Relaxed structures from a DFT study of P on O's site in SrTiO3 (Pm-3m)

They can include metastable forms and reference structures, such as a clean host or a free molecule. Learned potentials proposed many of the starting structures, and made any amorphous part.

A periodic cell (O77PSr26Ti26, charge +3), relaxed in r2SCAN:
130
Lattice="11.72 3.9067 0 0 11.72 -3.9067 3.9067 0 11.72" pbc="T T T"
O 5.701 7.83 -1.964
O 7.796 9.615 -1.981
Ti 1.915 9.675 -1.978
Ti 5.842 9.814 -1.97
Ti 9.713 9.798 -1.997
O 11.726 9.888 -1.957
O 9.607 11.714 -1.966
O 11.692 13.507 -2.038
Ti 9.766 13.674 -1.967
O 2.088 7.855 -1.949
O 3.843 10.027 -1.929
O 6.079 11.708 -1.938
O 7.813 13.811 -1.83
Sr 7.788 3.906 -0.058
Sr 3.966 4.004 -0.072
Sr 11.637 8.011 -0.136
O 9.695 5.842 -0.042
O 1.98 5.869 -0.007
O 5.844 5.862 -0.003
Sr 3.912 7.833 -0.019
Sr 7.785 7.827 -0.036
O 5.873 9.767 -0.005
O 9.757 9.782 -0.011
O 1.871 9.867 -0.035
Sr 7.829 11.707 -0.006
Sr 11.68 11.729 -0.021
O 9.842 13.643 0.005
Sr 3.968 11.656 0.065
O 1.443 2.03 0.265
P 12.192 5.501 1.523
O 4.033 1.6 1.656
O 7.805 13.604 1.841
Ti 5.935 1.959 1.909
O 9.842 3.88 1.946
Ti 9.617 5.815 1.919
Ti 5.78 5.868 1.945
Ti 1.936 5.973 1.943
O 9.822 7.746 1.903
O 1.835 7.853 1.886
O 11.764 9.642 1.926
O 3.909 9.684 1.902
Ti 5.858 9.732 1.935
Ti 9.756 9.747 1.934
Ti 1.932 9.802 1.942
O 1.352 0.281 1.958
O 5.681 3.906 1.964
O 2.357 4.027 2.027
O 7.796 5.744 1.959
O 3.928 6.104 1.962
O 6.002 7.823 1.953
O 7.846 9.797 1.959
O 2.033 11.736 1.959
O 5.819 11.716 1.968
O 9.859 11.696 1.972
Ti 9.727 13.649 1.96
O 11.702 13.755 2.049
Ti 2.44 2.255 2.233
O 9.883 5.842 3.831
O 5.699 1.963 3.915
Sr 7.808 3.901 3.933
O 5.871 5.88 3.916
Sr 3.904 7.847 3.924
Sr 7.811 7.813 3.9
O 9.797 9.73 3.889
O 5.849 9.773 3.901
O 13.667 9.826 3.901
Sr 3.889 11.682 3.879
Sr 7.806 11.679 3.864
Sr 11.676 11.722 3.886
O 13.722 13.648 3.87
O 9.583 13.665 3.919
O 2.327 2.015 4.002
Sr 11.697 7.875 3.959
Sr 11.635 3.797 4.069
Sr 4.02 4.077 4.088
O 11.683 13.61 5.706
Ti 5.839 1.938 5.808
O 11.764 5.81 5.759
O 7.846 5.918 5.814
Ti 9.789 5.866 5.841
O 9.83 7.806 5.832
O 3.896 9.734 5.821
Ti 5.856 9.739 5.827
O 7.808 9.708 5.815
Ti 9.761 9.766 5.84
Ti 13.658 9.78 5.843
O 9.686 11.717 5.841
Ti 13.577 13.633 5.789
O 5.934 3.918 5.881
O 9.707 3.906 5.851
O 3.919 5.854 5.876
Ti 5.892 5.878 5.872
O 5.851 7.82 5.894
O 13.642 7.833 5.866
O 11.711 9.809 5.865
O 5.875 11.732 5.905
O 13.679 11.718 5.856
Ti 9.705 13.682 5.861
Ti 13.688 5.879 5.96
O 3.95 2.016 6.095
Sr 15.473 15.329 7.535
Sr 7.822 11.621 7.704
Sr 3.894 3.946 7.82
Sr 7.829 3.926 7.784
Sr 11.684 3.918 7.83
O 5.878 5.867 7.821
O 9.803 5.876 7.774
O 13.564 5.877 7.819
Sr 3.873 7.77 7.771
Sr 7.832 7.802 7.783
Sr 11.706 7.832 7.811
O 5.859 9.825 7.82
O 9.72 9.762 7.806
O 13.673 9.781 7.805
Sr 11.712 11.713 7.771
O 9.97 13.694 7.799
O 13.564 13.659 7.784
O 6.033 1.954 7.866
O 3.888 1.871 9.656
Ti 5.822 1.926 9.668
O 9.794 3.906 9.746
O 13.59 3.886 9.719
O 7.806 5.779 9.728
Ti 9.77 5.901 9.744
O 5.759 3.9 9.817
Ti 5.868 5.817 9.758
Ti 13.668 5.875 9.777
O 11.686 5.954 9.763
O 13.766 7.816 9.751
O 7.749 2.01 10.046

A periodic cell (O77PSr26Ti26, atomic moments summing to 0.6 μB), relaxed in r2SCAN:
130
Lattice="11.72 3.9067 0 0 11.72 -3.9067 3.9067 0 11.72" pbc="T T T"
O 3.936 9.65 -2.076
O 7.815 13.577 -2.104
O 1.901 7.821 -1.965
Ti 1.985 9.822 -1.968
Ti 5.859 9.786 -1.976
Ti 9.761 9.809 -1.994
O 5.848 11.693 -1.976
Ti 9.774 13.72 -1.97
O 2.209 11.689 -1.949
O 9.827 11.73 -1.944
O 11.727 13.818 -1.857
O 7.825 9.79 -1.849
Sr 11.717 7.986 -0.167
Sr 7.769 3.862 -0.076
Sr 3.952 3.982 -0.089
Sr 7.766 7.883 -0.068
O 2.306 1.949 0.017
O 5.706 1.965 0.005
O 1.832 5.893 -0.005
O 6.014 5.854 0.007
O 9.424 5.874 0.011
Sr 3.901 7.842 -0.042
O 2.062 9.748 -0.003
O 5.751 9.772 -0.004
O 9.875 9.782 -0.007
Sr 3.935 11.681 0.039
Sr 7.841 11.722 -0.022
Sr 11.724 11.752 -0.024
O 9.65 13.679 0.002
P 11.722 5.901 1.818
O 3.905 6.038 1.807
O 7.795 9.943 1.848
O 11.726 13.746 1.833
Ti 2.269 1.979 1.894
Ti 5.929 1.961 1.931
O 2.287 3.943 1.927
O 9.517 3.88 1.925
Ti 1.948 5.825 1.922
Ti 5.789 5.873 1.917
Ti 9.454 5.863 1.887
O 5.945 7.849 1.946
O 9.445 7.851 1.944
Ti 1.949 9.737 1.949
Ti 9.743 9.719 1.933
Ti 5.872 9.759 1.942
O 2.003 11.728 1.95
O 5.818 3.909 1.951
O 1.841 7.812 1.982
O 11.722 9.572 2.046
O 5.764 11.737 1.978
O 9.879 11.721 1.952
Ti 9.766 13.635 1.958
O 3.895 9.707 2.056
O 7.833 13.612 2.143
O 4.07 1.896 2.307
O 7.652 5.831 2.305
O 6.111 1.944 3.94
O 1.866 1.981 3.918
Sr 3.935 3.923 3.936
O 2.069 5.841 3.909
O 5.61 5.882 3.938
O 9.874 5.859 3.909
Sr 3.885 7.821 3.891
Sr 7.78 7.841 3.934
O 5.965 9.774 3.907
O 9.674 9.78 3.899
Sr 3.903 11.703 3.879
Sr 7.807 11.699 3.901
Sr 11.716 11.699 3.892
O 9.939 13.666 3.91
O 13.55 13.692 3.907
Sr 7.81 3.886 3.951
Sr 11.73 3.866 3.971
Sr 11.725 7.876 3.999
O 3.924 2.019 5.718
O 7.799 5.907 5.714
O 3.909 9.785 5.734
O 11.719 9.812 5.749
Ti 5.862 1.934 5.836
Ti 9.773 5.847 5.808
Ti 5.865 5.861 5.822
Ti 13.684 5.851 5.809
Ti 5.859 9.76 5.843
Ti 9.779 9.762 5.845
Ti 13.698 9.766 5.85
O 13.703 11.722 5.834
Ti 9.743 13.673 5.83
Ti 13.65 13.664 5.841
O 5.906 3.912 5.875
O 9.726 3.91 5.875
O 5.829 7.819 5.87
O 9.807 7.821 5.857
O 13.631 7.821 5.897
O 5.873 11.724 5.871
O 9.744 11.723 5.864
O 3.892 5.829 6.034
O 11.728 5.828 5.999
O 7.816 9.741 5.955
O 11.721 13.652 5.99
Sr 3.91 11.584 7.682
O 5.7 1.961 7.842
Sr 3.915 3.905 7.79
Sr 7.811 3.912 7.79
Sr 11.723 3.899 7.788
O 13.859 5.847 7.833
O 6 5.863 7.818
O 9.609 5.87 7.808
Sr 3.919 7.812 7.798
Sr 7.822 7.811 7.783
Sr 11.728 7.819 7.793
O 5.758 9.765 7.807
O 9.883 9.761 7.802
O 13.533 9.797 7.813
Sr 7.862 11.662 7.761
Sr 11.725 11.713 7.782
O 13.809 13.646 7.803
O 7.827 1.962 9.578
O 3.909 5.841 9.622
O 11.724 5.844 9.568
Ti 5.859 1.969 9.742
Ti 5.877 5.911 9.721
Ti 9.791 5.885 9.706
Ti 13.672 5.87 9.726
O 5.869 3.911 9.789
O 9.773 3.907 9.755
O 13.676 3.907 9.791
O 9.827 7.802 9.767
O 13.674 7.813 9.762
O 7.823 5.899 9.889
O 3.913 1.952 10.02

A periodic cell (O77PSr26Ti26, charge +2, atomic moments summing to 0.6 μB), relaxed in r2SCAN:
130
Lattice="11.72 3.9067 0 0 11.72 -3.9067 3.9067 0 11.72" pbc="T T T"
O 1.923 7.822 -1.965
O 3.915 9.728 -2.016
Ti 5.86 9.798 -1.968
Ti 9.789 9.808 -1.974
O 5.847 11.707 -1.987
O 9.835 11.739 -1.963
O 7.836 13.594 -2.016
Ti 9.802 13.697 -1.964
Ti 1.978 9.794 -1.948
O 7.821 9.807 -1.898
O 2.071 11.721 -1.914
O 11.723 13.789 -1.911
Sr 7.756 3.759 -0.106
O 9.242 5.864 -0.113
Sr 11.727 7.931 -0.121
Sr 7.75 7.972 -0.093
Sr 3.92 3.915 -0.018
O 1.839 5.868 0
O 6.087 5.856 0.003
Sr 3.898 7.84 -0.003
O 2.003 9.734 0.011
O 5.801 9.783 -0.009
O 9.855 9.804 -0.016
Sr 3.953 11.694 0.04
Sr 7.843 11.724 0.004
Sr 11.734 11.717 -0.001
O 9.73 13.686 -0.015
O 1.945 1.948 0.084
Ti 9.32 5.848 1.679
O 9.559 3.925 1.843
O 3.913 5.904 1.782
O 9.541 7.805 1.844
O 5.879 3.908 1.94
Ti 1.952 5.835 1.941
O 5.893 7.821 1.937
Ti 9.767 9.728 1.947
O 7.808 9.859 1.881
O 9.815 11.723 1.945
O 11.725 13.672 1.945
O 4.022 1.942 2.038
Ti 2.207 1.951 1.986
Ti 5.959 1.954 1.958
O 2.091 3.906 1.977
Ti 5.796 5.862 1.987
O 1.921 7.792 1.976
Ti 1.988 9.724 1.985
O 3.911 9.737 2.008
O 11.72 9.656 2.031
Ti 5.88 9.762 1.954
O 1.979 11.71 1.968
O 5.817 11.726 1.975
O 7.824 13.647 2.035
Ti 9.764 13.633 1.962
P 11.546 5.882 2.123
O 7.675 5.861 2.459
O 10.562 5.869 3.428
O 5.97 1.935 3.912
O 1.997 1.958 3.948
O 2.077 5.859 3.918
O 5.563 5.868 3.936
Sr 3.901 7.829 3.92
Sr 7.791 7.907 3.932
O 5.925 9.771 3.908
O 9.715 9.762 3.885
Sr 3.915 11.704 3.899
Sr 7.806 11.718 3.906
Sr 11.726 11.727 3.907
O 9.79 13.708 3.901
O 13.643 13.665 3.911
Sr 7.807 3.817 3.954
Sr 3.934 3.906 3.959
Sr 11.819 3.721 4.076
Sr 11.831 8.01 4.081
O 7.868 5.878 5.544
O 3.937 1.987 5.808
O 9.784 3.944 5.753
Ti 5.915 5.861 5.828
O 9.805 7.784 5.751
O 3.918 9.775 5.805
O 11.726 9.821 5.808
O 9.738 11.717 5.83
O 13.709 11.723 5.849
Ti 5.854 1.938 5.873
O 5.908 3.91 5.867
Ti 13.69 5.857 5.853
O 5.88 7.812 5.872
O 13.669 7.826 5.891
Ti 5.867 9.762 5.86
O 7.821 9.762 5.915
Ti 9.779 9.778 5.854
Ti 13.748 9.798 5.888
O 5.851 11.724 5.879
O 11.716 13.64 5.882
Ti 9.74 13.665 5.856
Ti 13.678 13.667 5.857
O 3.927 5.85 6.047
Ti 9.784 5.855 5.997
O 11.732 5.851 6.007
Sr 3.92 11.618 7.713
Sr 3.932 3.914 7.807
Sr 7.794 3.861 7.848
Sr 11.738 3.851 7.813
O 6.069 5.855 7.806
O 9.528 5.86 7.77
O 13.839 5.857 7.811
Sr 3.938 7.82 7.814
Sr 7.804 7.853 7.837
Sr 11.749 7.869 7.813
O 9.82 9.735 7.79
O 5.809 9.778 7.819
O 13.58 9.793 7.82
Sr 7.839 11.702 7.789
Sr 11.74 11.707 7.795
O 13.736 13.652 7.794
O 5.777 1.956 7.855
O 11.675 5.848 9.446
O 3.926 5.837 9.641
Ti 5.9 5.88 9.748
Ti 13.645 5.873 9.678
O 7.788 1.949 9.771
Ti 5.83 1.951 9.789
O 5.864 3.902 9.789
O 9.757 3.907 9.76
O 13.659 3.905 9.765
Ti 9.802 5.876 9.83
O 9.789 7.81 9.757
O 13.656 7.819 9.761
O 3.859 1.954 9.948
O 7.831 5.874 9.936
O 9.74 1.946 11.708

A periodic cell (O77PSr26Ti26, charge +5), relaxed in r2SCAN:
130
Lattice="11.72 3.9067 0 0 11.72 -3.9067 3.9067 0 11.72" pbc="T T T"
O 2.138 7.832 -2.025
Ti 1.942 9.647 -1.969
O 7.815 9.641 -1.972
Ti 9.752 9.709 -1.978
Ti 5.859 9.814 -1.963
O 6.099 11.762 -1.982
O 11.726 13.431 -1.985
Ti 9.829 13.518 -1.965
O 5.729 7.845 -1.913
O 11.733 9.9 -1.926
O 3.869 10.034 -1.923
O 9.577 11.739 -1.893
O 7.901 14.014 -1.894
O 1.484 11.885 -1.672
Sr 7.788 3.906 -0.114
Sr 4.006 4.007 -0.062
Sr 7.76 7.857 -0.052
Sr 11.676 7.925 -0.053
O 5.844 5.84 0.003
O 9.804 5.95 0.019
O 1.993 5.978 0.003
Sr 3.92 7.831 -0.003
O 1.911 9.709 0.015
O 9.761 9.715 0
O 5.874 9.819 -0.001
Sr 7.8 11.689 0.018
Sr 11.723 11.702 0.022
O 9.829 13.809 -0.022
Sr 3.952 11.667 0.061
O 1.023 1.725 0.517
O 3.988 1.736 1.664
O 10.725 4.233 1.745
O 2.148 3.939 1.807
P 12.037 5.088 1.841
Ti 6.026 1.996 1.898
O 7.815 5.622 1.91
O 6.008 7.805 1.915
O 3.923 9.684 1.946
Ti 5.875 9.738 1.947
O 11.742 9.663 1.939
Ti 9.756 9.825 1.943
O 2.027 11.73 1.899
O 9.837 11.717 1.886
O 7.813 13.611 1.854
O 5.681 3.909 2.007
Ti 1.931 5.949 1.959
Ti 5.781 5.864 1.958
O 3.917 6.002 1.991
Ti 9.558 5.985 1.975
O 1.876 7.818 2.035
O 9.745 7.782 2.043
Ti 1.96 9.762 1.959
O 7.842 9.819 1.956
O 5.822 11.718 2.013
Ti 9.711 13.675 1.976
O 11.707 13.691 2.069
Ti 2.372 2.209 2.176
Sr 3.889 11.668 3.841
O 5.758 1.922 3.899
O 9.741 5.709 3.854
O 1.955 5.773 3.907
O 5.919 5.923 3.923
Sr 3.914 7.829 3.926
O 5.893 9.718 3.909
O 9.796 9.822 3.896
Sr 7.803 11.682 3.881
Sr 11.678 11.73 3.9
O 9.602 13.609 3.932
O 13.709 13.721 3.896
O 2.339 2.15 3.958
Sr 7.781 3.918 3.999
Sr 4.027 4.075 4.041
Sr 7.785 7.85 3.961
Sr 11.715 7.876 3.98
Sr 11.673 3.753 4.282
O 11.771 5.842 5.731
Ti 5.839 1.935 5.782
O 5.917 3.911 5.83
O 9.817 7.801 5.766
O 3.918 9.681 5.773
Ti 5.891 9.716 5.832
O 7.826 9.718 5.842
Ti 9.782 9.774 5.843
O 5.903 11.738 5.846
O 13.664 11.709 5.81
O 11.7 13.617 5.756
Ti 13.592 13.601 5.787
O 3.932 5.869 5.858
Ti 5.896 5.86 5.893
O 7.85 5.891 5.9
Ti 9.782 5.881 5.867
O 11.726 9.779 5.874
Ti 13.68 9.751 5.859
O 9.719 11.721 5.903
Ti 9.711 13.677 5.861
O 9.745 3.899 5.965
Ti 13.698 5.881 5.965
O 5.893 7.81 5.964
O 13.67 7.829 5.958
O 3.956 1.991 6.063
Sr 3.838 11.451 7.322
Sr 7.867 11.614 7.722
O 6.05 2.037 7.836
Sr 3.912 3.93 7.81
Sr 7.854 3.947 7.797
O 5.85 5.772 7.845
O 13.578 5.828 7.821
O 9.853 5.937 7.797
Sr 3.928 7.754 7.763
Sr 7.856 7.801 7.804
Sr 11.716 7.825 7.82
O 9.74 9.731 7.813
O 13.702 9.849 7.825
O 5.855 9.887 7.832
Sr 11.722 11.683 7.756
O 9.952 13.734 7.812
O 13.642 13.691 7.82
Sr 11.704 3.909 7.863
O 3.915 1.879 9.648
Ti 5.851 1.939 9.602
O 9.816 3.911 9.714
O 7.824 5.772 9.725
O 13.79 7.827 9.703
O 13.595 3.909 9.759
Ti 5.868 5.813 9.788
Ti 9.766 5.902 9.759
Ti 13.673 5.851 9.797
O 11.725 5.961 9.816
O 5.777 3.875 9.96
O 7.76 1.998 10.054

A periodic cell (O77PSr26Ti26, charge +4, atomic moments summing to 0.7 μB), relaxed in r2SCAN:
130
Lattice="11.72 3.9067 0 0 11.72 -3.9067 3.9067 0 11.72" pbc="T T T"
O 2.102 7.841 -1.952
O 5.707 7.834 -1.952
Ti 1.934 9.641 -1.972
O 7.794 9.636 -1.979
Ti 5.846 9.811 -1.962
Ti 9.716 9.804 -1.991
O 9.612 11.724 -1.962
O 11.7 13.513 -2.039
Ti 9.795 13.676 -1.963
O 11.724 9.893 -1.943
O 3.844 10.034 -1.92
O 6.066 11.724 -1.936
O 7.825 13.845 -1.83
Sr 7.798 3.899 -0.063
Sr 3.975 4.007 -0.07
Sr 11.617 8.034 -0.13
O 9.823 5.84 -0.014
O 1.986 5.872 -0.004
O 5.811 5.866 0.007
Sr 3.913 7.823 -0.004
Sr 7.775 7.844 -0.032
O 5.871 9.769 -0.001
O 9.739 9.785 -0.004
O 1.864 9.859 -0.031
Sr 7.833 11.705 -0.001
Sr 11.673 11.728 -0.008
O 9.839 13.649 0.008
Sr 3.975 11.647 0.086
O 1.28 2.017 0.314
P 12.088 5.449 1.528
O 4.003 1.64 1.655
O 7.798 13.609 1.831
Ti 5.975 1.964 1.917
O 9.907 3.902 1.941
O 7.778 5.732 1.92
Ti 1.923 5.969 1.945
O 9.793 7.749 1.919
O 1.837 7.839 1.895
O 11.747 9.645 1.924
O 3.9 9.689 1.91
Ti 5.856 9.731 1.944
Ti 1.927 9.796 1.947
Ti 9.747 9.755 1.945
O 1.265 0.322 2.006
O 5.674 3.903 1.974
O 2.293 3.975 1.995
Ti 9.571 5.84 1.952
Ti 5.762 5.863 1.955
O 3.91 6.061 1.99
O 5.977 7.816 1.958
O 7.835 9.79 1.97
O 2.011 11.729 1.964
O 5.819 11.714 1.975
O 9.837 11.695 1.977
Ti 9.717 13.648 1.971
O 11.693 13.73 2.059
Ti 2.43 2.217 2.214
O 9.82 5.838 3.849
O 5.693 1.959 3.91
O 5.891 5.88 3.921
Sr 3.896 7.842 3.928
Sr 7.796 7.822 3.924
O 9.79 9.733 3.897
O 5.846 9.767 3.912
O 13.648 9.793 3.9
Sr 3.883 11.669 3.875
Sr 7.805 11.67 3.865
Sr 11.668 11.718 3.891
O 13.714 13.642 3.874
O 9.569 13.659 3.929
O 2.304 1.996 3.972
Sr 7.805 3.905 3.956
Sr 11.677 7.89 3.981
Sr 11.62 3.781 4.119
Sr 4.006 4.074 4.075
O 11.756 5.82 5.738
O 11.677 13.611 5.715
Ti 5.835 1.935 5.796
O 9.81 7.804 5.843
O 3.894 9.711 5.818
Ti 5.864 9.729 5.834
O 7.804 9.715 5.824
Ti 9.761 9.762 5.849
Ti 13.656 9.773 5.845
Ti 13.567 13.621 5.788
O 5.915 3.912 5.874
O 9.709 3.902 5.873
O 3.914 5.865 5.865
Ti 5.89 5.87 5.88
O 7.842 5.906 5.859
Ti 9.788 5.866 5.864
O 5.859 7.818 5.914
O 13.65 7.824 5.86
O 11.705 9.789 5.875
O 5.866 11.736 5.913
O 9.692 11.716 5.852
O 13.661 11.707 5.851
Ti 9.697 13.679 5.867
Ti 13.682 5.878 5.971
O 3.938 2 6.09
Sr 15.475 15.297 7.484
Sr 7.851 11.605 7.702
O 6.05 1.964 7.849
Sr 3.885 3.946 7.817
Sr 7.832 3.932 7.782
Sr 11.686 3.91 7.843
O 5.852 5.844 7.828
O 9.839 5.879 7.795
O 13.54 5.878 7.822
Sr 3.874 7.763 7.769
Sr 7.838 7.789 7.79
Sr 11.707 7.832 7.828
O 9.716 9.762 7.814
O 13.68 9.78 7.808
O 5.863 9.851 7.832
Sr 11.716 11.709 7.774
O 9.959 13.693 7.811
O 13.567 13.658 7.787
O 3.892 1.875 9.619
Ti 5.827 1.924 9.63
O 13.599 3.885 9.721
O 7.806 5.775 9.716
O 5.757 3.891 9.846
O 9.794 3.906 9.753
Ti 5.866 5.799 9.762
Ti 9.769 5.897 9.762
O 11.702 5.942 9.835
Ti 13.678 5.876 9.788
O 13.756 7.818 9.754
O 7.742 2 10.063

A periodic cell (O35PSr12Ti12, charge -1), relaxed in r2SCAN:
60
Lattice="3.9067 7.8133 3.9067 3.9067 3.9067 -7.8133 -3.9067 7.8133 -3.9067" pbc="T T T"
O -0.027 9.886 -9.713
O 1.979 9.764 -7.813
O 2.108 13.707 -7.798
Sr 3.946 15.641 -7.764
Sr 0.029 11.656 -7.742
O 0.006 9.845 -5.963
O 0.008 13.624 -5.972
Ti 1.719 5.825 -5.863
P 3.912 5.891 -5.907
O 1.736 7.842 -5.853
O -1.976 7.851 -5.856
O 3.927 9.607 -5.852
Ti 1.919 9.708 -5.861
O 2.027 11.714 -5.871
O 5.809 11.708 -5.851
Ti 1.987 13.67 -5.92
O 3.913 13.69 -5.9
O 5.825 15.633 -5.856
Ti -1.95 9.766 -5.812
Ti 5.838 13.675 -5.803
O 1.968 15.635 -5.838
Sr 0.038 11.76 -3.981
Sr -0.029 3.89 -3.853
O 1.746 5.834 -3.889
Sr 0.005 7.801 -3.899
O 5.887 9.748 -3.906
O -1.647 9.777 -3.923
O 1.941 9.784 -3.91
Sr 3.866 11.694 -3.948
O 1.914 13.667 -3.929
O 5.62 13.659 -3.922
Sr 3.861 15.643 -3.914
Sr 3.928 7.883 -3.813
Ti -1.933 5.92 -1.954
Ti 1.957 5.864 -2.001
O -1.789 7.788 -1.951
O 2.024 7.777 -1.967
O 3.91 9.706 -1.988
Ti -1.708 9.809 -1.969
O -1.633 11.745 -1.965
O 5.6 11.695 -1.962
Ti 1.882 13.668 -1.983
O 3.741 13.732 -1.956
O -0.011 13.786 -1.991
O 1.936 3.907 -1.941
O -0.009 5.829 -1.924
Ti 2.016 9.774 -1.921
Ti 5.863 9.799 -1.93
O 1.921 11.718 -1.946
O 0 1.967 -1.762
O 0.165 9.644 -1.831
Sr -0.026 4.018 -0.11
Sr -0.024 15.532 -0.087
O 1.963 5.863 -0.01
Sr 0.037 7.794 0.018
Sr 3.911 7.814 -0.005
O 2.085 9.759 0.032
O 5.783 9.78 0.016
O 1.884 13.666 0.009
Ti 1.945 5.822 1.935

A periodic cell (O35PSr12Ti12, atomic moments summing to 0.6 μB), relaxed in r2SCAN:
60
Lattice="3.9067 7.8133 3.9067 3.9067 3.9067 -7.8133 -3.9067 7.8133 -3.9067" pbc="T T T"
O 1.817 11.731 -9.765
O 1.992 9.747 -7.818
Sr 0.002 11.685 -7.786
Sr 3.944 11.697 -7.765
O 2.139 13.694 -7.801
Sr 3.945 15.677 -7.729
O 0.017 9.923 -5.974
O 0.022 13.511 -5.972
O 2.065 3.914 -5.877
Ti 1.663 5.875 -5.89
P 3.914 6.051 -5.918
O -1.818 7.8 -5.884
O 1.632 7.786 -5.867
O 3.915 9.514 -5.855
Ti 1.936 9.748 -5.863
O 2.117 11.691 -5.872
Ti 1.98 13.688 -5.902
O 3.908 13.809 -5.902
Ti -1.927 9.776 -5.798
O 5.705 11.695 -5.842
Ti 5.845 13.695 -5.815
O 1.821 15.629 -5.82
O 3.892 17.481 -5.796
Sr 0.029 11.772 -4.006
Sr 3.846 15.676 -3.95
Sr -0.015 3.886 -3.855
O 1.761 5.839 -3.883
Sr -0.012 7.796 -3.894
O 5.892 9.726 -3.906
O -1.647 9.756 -3.933
O 1.94 9.754 -3.921
Sr 3.867 11.704 -3.947
O 1.94 13.638 -3.918
O 5.58 13.667 -3.921
Sr 3.943 7.932 -3.757
O -1.843 3.905 -1.971
Ti -1.955 5.937 -1.956
Ti 1.971 5.899 -2.016
O 3.916 9.952 -2.001
O -1.596 11.704 -1.963
Ti 1.864 13.671 -1.976
O -0.028 13.867 -1.993
O 1.836 3.901 -1.949
O -0.015 6.019 -1.93
O 2.209 7.786 -1.939
O 0.156 9.392 -1.894
Ti -1.651 9.824 -1.932
Ti 2.005 9.799 -1.921
Ti 5.873 9.819 -1.923
O 1.669 11.679 -1.943
O 3.732 13.369 -1.892
O -0.001 1.837 -1.767
Sr -0.001 4.068 -0.187
O 1.954 5.845 -0.004
Sr 3.917 7.84 0.025
O 2.057 9.744 0.022
O 5.774 9.782 0.007
O 1.868 13.69 0.009
Sr -0.03 15.558 -0.049
Ti 1.94 5.854 1.934

A periodic cell (O35PSr12Ti12, charge +5), relaxed in HSE06:
60
Lattice="3.9067 7.8133 3.9067 3.9067 3.9067 -7.8133 -3.9067 7.8133 -3.9067" pbc="T T T"
Ti 1.897 9.688 -9.709
O 1.486 11.865 -9.471
O 1.984 5.958 -7.784
O 1.887 9.71 -7.787
Sr 3.92 11.715 -7.79
O 2.24 13.893 -7.758
Sr -0.054 11.612 -7.416
O 2.892 4.23 -6.067
Ti -2.055 9.759 -6.062
P 4.217 5.056 -5.963
Ti 1.749 5.996 -5.872
O -1.888 7.847 -5.892
O 3.911 9.686 -5.913
O 2.036 11.74 -5.905
O 5.754 11.726 -5.879
O 0.042 13.616 -5.896
Ti 5.803 13.667 -5.855
O 3.906 17.377 -5.858
O 1.929 7.783 -5.753
Ti 1.911 9.789 -5.794
Ti 1.947 13.649 -5.783
O 3.947 13.791 -5.781
O 1.824 15.669 -5.794
O -0.025 9.804 -5.673
Sr 3.881 11.708 -3.973
O 2.014 2.114 -3.931
Sr -0.059 3.928 -3.852
O 1.92 5.722 -3.931
O -1.996 5.963 -3.911
Sr -0.041 7.79 -3.932
Sr 3.888 7.819 -3.884
O 2.093 9.834 -3.922
O 5.864 9.77 -3.907
Sr 0.041 11.816 -3.93
O 1.996 13.661 -3.924
Sr 3.874 15.627 -3.908
O -2.871 9.519 -3.361
O 0.045 9.647 -2.177
Ti 5.922 9.611 -2.054
O -1.862 11.754 -2.064
O 0.012 13.682 -2.09
O -1.835 3.949 -2.01
Ti 1.9 5.909 -1.997
O 2.112 7.826 -2.031
Ti 2.097 9.804 -1.955
O 3.919 13.51 -1.97
Ti 1.883 13.635 -1.956
O -0.044 6.061 -1.947
O 3.986 10.003 -1.919
O 1.873 11.736 -1.922
O 1.877 3.865 -1.786
Ti -1.592 10.044 -1.704
Sr -0.059 3.977 -0.085
Sr 3.847 7.79 -0.081
O 1.923 5.943 -0.034
O 1.893 9.762 -0.037
Sr 0.168 11.796 0.076
Ti 1.839 5.887 1.83
O 3.901 9.685 1.85
Sr 3.811 7.608 3.399

A periodic cell (O35PSr12Ti12, charge +4, net moment 1 μB), relaxed in HSE06:
60
Lattice="3.9067 7.8133 3.9067 3.9067 3.9067 -7.8133 -3.9067 7.8133 -3.9067" pbc="T T T"
Ti 1.928 9.68 -9.754
O 1.312 12.036 -9.682
O 2.042 5.844 -7.808
Sr -0.03 7.836 -7.794
O -1.886 9.762 -7.774
O 1.9 9.828 -7.838
Sr 3.946 11.666 -7.757
O 2.269 13.723 -7.756
Sr 4.023 15.723 -7.655
Sr -0.064 11.601 -7.583
P 4.281 5.41 -6.251
Ti -2.049 9.74 -5.996
Ti 1.762 5.853 -5.911
O 1.977 7.752 -5.872
O 3.951 9.639 -5.942
O 5.775 11.701 -5.89
O 0.05 13.582 -5.907
Ti 5.828 13.623 -5.87
O 3.897 17.488 -5.878
O 2.022 3.9 -5.846
O -1.905 7.845 -5.78
Ti 1.918 9.791 -5.796
O 2.055 11.699 -5.839
Ti 1.975 13.728 -5.775
O 1.894 15.623 -5.836
O -0.005 9.804 -5.685
O 3.961 13.766 -5.729
Sr 0.041 7.747 -3.996
Sr 0.061 11.813 -3.975
O 1.997 5.831 -3.938
O -1.992 5.929 -3.889
Sr 3.903 7.87 -3.86
O 2.124 9.763 -3.917
O 5.831 9.766 -3.912
Sr 3.888 11.71 -3.936
O 1.964 13.683 -3.891
O -2.624 9.819 -3.543
O 0.105 9.501 -2.211
O -1.868 3.959 -1.972
Ti 1.975 5.905 -2.018
O -0.045 6.061 -1.964
O 2.126 7.785 -1.952
Ti 5.909 9.811 -2.044
O 3.886 13.611 -1.972
O 0.022 13.743 -2.043
O 1.874 3.878 -1.886
Ti 2.07 9.782 -1.939
O 3.929 9.832 -1.874
O 1.875 11.717 -1.926
O -1.659 11.761 -1.9
Ti 1.873 13.655 -1.946
Ti -1.479 10.02 -1.684
Sr -0.091 4.084 -0.149
Sr 3.91 7.811 -0.065
O 1.96 5.849 -0.024
O 1.849 9.771 -0.01
Sr 3.908 11.715 -0.001
Ti 1.875 5.858 1.837
O 3.885 9.689 1.849
Sr 3.768 7.562 3.555
